Relaxed structures: Pt4GeSi

In Pt4GeSi, every Pt atom was replaced by Ru or Pd. Each began in the structure of Pt4GeSi, and the atoms and the lattice relaxed within its symmetry.

Pt4GeSi (P4/mmm), relaxed in LDA (VASP):
{"group": "P4/mmm", "cell": {"a": 3.917, "c": 6.131}, "sites": [["Ge", "1a", 0, 0, 0], ["Pt", "4i", 0, 0.5, 0.2603], ["Si", "1d", 0.5, 0.5, 0.5]]}

Pt4GeSi (P4/mmm), relaxed in r2SCAN+SOC (our DFT code):
{"group": "P4/mmm", "cell": {"a": 3.943, "c": 6.185}, "sites": [["Ge", "1a", 0, 0, 0], ["Pt", "4i", 0, 0.5, 0.2611], ["Si", "1d", 0.5, 0.5, 0.5]]}

Pt4GeSi (P4/mmm), relaxed in r2SCAN-L (VASP):
{"group": "P4/mmm", "cell": {"a": 3.974, "c": 6.241}, "sites": [["Ge", "1a", 0, 0, 0], ["Pt", "4i", 0, 0.5, 0.2618], ["Si", "1d", 0.5, 0.5, 0.5]]}

Pt4GeSi (P4/mmm), relaxed in HISS (our DFT code):
{"group": "P4/mmm", "cell": {"a": 3.934, "c": 6.102}, "sites": [["Ge", "1a", 0, 0, 0], ["Pt", "4i", 0, 0.5, 0.2603], ["Si", "1d", 0.5, 0.5, 0.5]]}

Ru4GeSi (P4/mmm), relaxed in r2SCAN (our DFT code):
{"group": "P4/mmm", "cell": {"a": 3.984, "c": 5.691}, "sites": [["Ge", "1a", 0, 0, 0], ["Ru", "4i", 0, 0.5, 0.2594], ["Si", "1d", 0.5, 0.5, 0.5]]}

Ru4GeSi (P4/mmm), relaxed in PBEsol (our DFT code):
{"group": "P4/mmm", "cell": {"a": 3.968, "c": 5.669}, "sites": [["Ge", "1a", 0, 0, 0], ["Ru", "4i", 0, 0.5, 0.2594], ["Si", "1d", 0.5, 0.5, 0.5]]}

Ru4GeSi (P4/mmm), relaxed in LDA (VASP):
{"group": "P4/mmm", "cell": {"a": 3.948, "c": 5.636}, "sites": [["Ge", "1a", 0, 0, 0], ["Ru", "4i", 0, 0.5, 0.2588], ["Si", "1d", 0.5, 0.5, 0.5]]}

Ru4GeSi (P4/mmm), relaxed in r2SCAN+SOC (our DFT code):
{"group": "P4/mmm", "cell": {"a": 3.985, "c": 5.691}, "sites": [["Ge", "1a", 0, 0, 0], ["Ru", "4i", 0, 0.5, 0.2594], ["Si", "1d", 0.5, 0.5, 0.5]]}

Ru4GeSi (P4/mmm), relaxed in r2SCAN-L (VASP):
{"group": "P4/mmm", "cell": {"a": 4.006, "c": 5.729}, "sites": [["Ge", "1a", 0, 0, 0], ["Ru", "4i", 0, 0.5, 0.2599], ["Si", "1d", 0.5, 0.5, 0.5]]}

Ru4GeSi (P4/mmm), relaxed in HISS (our DFT code):
{"group": "P4/mmm", "cell": {"a": 3.959, "c": 5.599}, "sites": [["Ge", "1a", 0, 0, 0], ["Ru", "4i", 0, 0.5, 0.2618], ["Si", "1d", 0.5, 0.5, 0.5]]}

Ru4GeSi (P4/mmm), relaxed in HSE06 (our DFT code):
{"group": "P4/mmm", "cell": {"a": 3.971, "c": 5.631}, "sites": [["Ge", "1a", 0, 0, 0], ["Ru", "4i", 0, 0.5, 0.2594], ["Si", "1d", 0.5, 0.5, 0.5]]}

Pd4GeSi (P4/mmm), relaxed in LDA (VASP):
{"group": "P4/mmm", "cell": {"a": 3.908, "c": 6.017}, "sites": [["Ge", "1a", 0, 0, 0], ["Pd", "4i", 0, 0.5, 0.2594], ["Si", "1d", 0.5, 0.5, 0.5]]}

Pd4GeSi (P4/mmm), relaxed in r2SCAN+SOC (our DFT code):
{"group": "P4/mmm", "cell": {"a": 3.959, "c": 6.083}, "sites": [["Ge", "1a", 0, 0, 0], ["Pd", "4i", 0, 0.5, 0.2604], ["Si", "1d", 0.5, 0.5, 0.5]]}

Pd4GeSi (P4/mmm), relaxed in r2SCAN-L (VASP):
{"group": "P4/mmm", "cell": {"a": 3.983, "c": 6.145}, "sites": [["Ge", "1a", 0, 0, 0], ["Pd", "4i", 0, 0.5, 0.261], ["Si", "1d", 0.5, 0.5, 0.5]]}

Pd4GeSi (P4/mmm), relaxed in HISS (our DFT code):
{"group": "P4/mmm", "cell": {"a": 3.94, "c": 6.071}, "sites": [["Ge", "1a", 0, 0, 0], ["Pd", "4i", 0, 0.5, 0.2604], ["Si", "1d", 0.5, 0.5, 0.5]]}

Pd4GeSi (P4/mmm), relaxed in HSE06 (our DFT code):
{"group": "P4/mmm", "cell": {"a": 3.948, "c": 6.091}, "sites": [["Ge", "1a", 0, 0, 0], ["Pd", "4i", 0, 0.5, 0.2606], ["Si", "1d", 0.5, 0.5, 0.5]]}

Ru4GeSi (P4/mmm), held on the lattice of Pt4GeSi, relaxed in r2SCAN (our DFT code):
{"group": "P4/mmm", "cell": {"a": 3.95, "c": 6.175}, "sites": [["Ge", "1a", 0, 0, 0], ["Ru", "4i", 0, 0.5, 0.265], ["Si", "1d", 0.5, 0.5, 0.5]]}

Ru4GeSi (P4/mmm), held on the lattice of Pt4GeSi, relaxed in PBEsol (our DFT code):
{"group": "P4/mmm", "cell": {"a": 3.934, "c": 6.157}, "sites": [["Ge", "1a", 0, 0, 0], ["Ru", "4i", 0, 0.5, 0.2648], ["Si", "1d", 0.5, 0.5, 0.5]]}

Ru4GeSi (P4/mmm), held on the lattice of Pt4GeSi, relaxed in LDA (VASP):
{"group": "P4/mmm", "cell": {"a": 3.918, "c": 6.129}, "sites": [["Ge", "1a", 0, 0, 0], ["Ru", "4i", 0, 0.5, 0.2642], ["Si", "1d", 0.5, 0.5, 0.5]]}

Ru4GeSi (P4/mmm), held on the lattice of Pt4GeSi, relaxed in r2SCAN+SOC (our DFT code):
{"group": "P4/mmm", "cell": {"a": 3.943, "c": 6.185}, "sites": [["Ge", "1a", 0, 0, 0], ["Ru", "4i", 0, 0.5, 0.2651], ["Si", "1d", 0.5, 0.5, 0.5]]}

Ru4GeSi (P4/mmm), held on the lattice of Pt4GeSi, relaxed in r2SCAN-L (VASP):
{"group": "P4/mmm", "cell": {"a": 3.974, "c": 6.241}, "sites": [["Ge", "1a", 0, 0, 0], ["Ru", "4i", 0, 0.5, 0.266], ["Si", "1d", 0.5, 0.5, 0.5]]}

Ru4GeSi (P4/mmm), held on the lattice of Pt4GeSi, relaxed in HISS (our DFT code):
{"group": "P4/mmm", "cell": {"a": 3.934, "c": 6.102}, "sites": [["Ge", "1a", 0, 0, 0], ["Ru", "4i", 0, 0.5, 0.2614], ["Si", "1d", 0.5, 0.5, 0.5]]}

Ru4GeSi (P4/mmm), held on the lattice of Pt4GeSi, relaxed in HSE06 (our DFT code):
{"group": "P4/mmm", "cell": {"a": 3.947, "c": 6.134}, "sites": [["Ge", "1a", 0, 0, 0], ["Ru", "4i", 0, 0.5, 0.265], ["Si", "1d", 0.5, 0.5, 0.5]]}
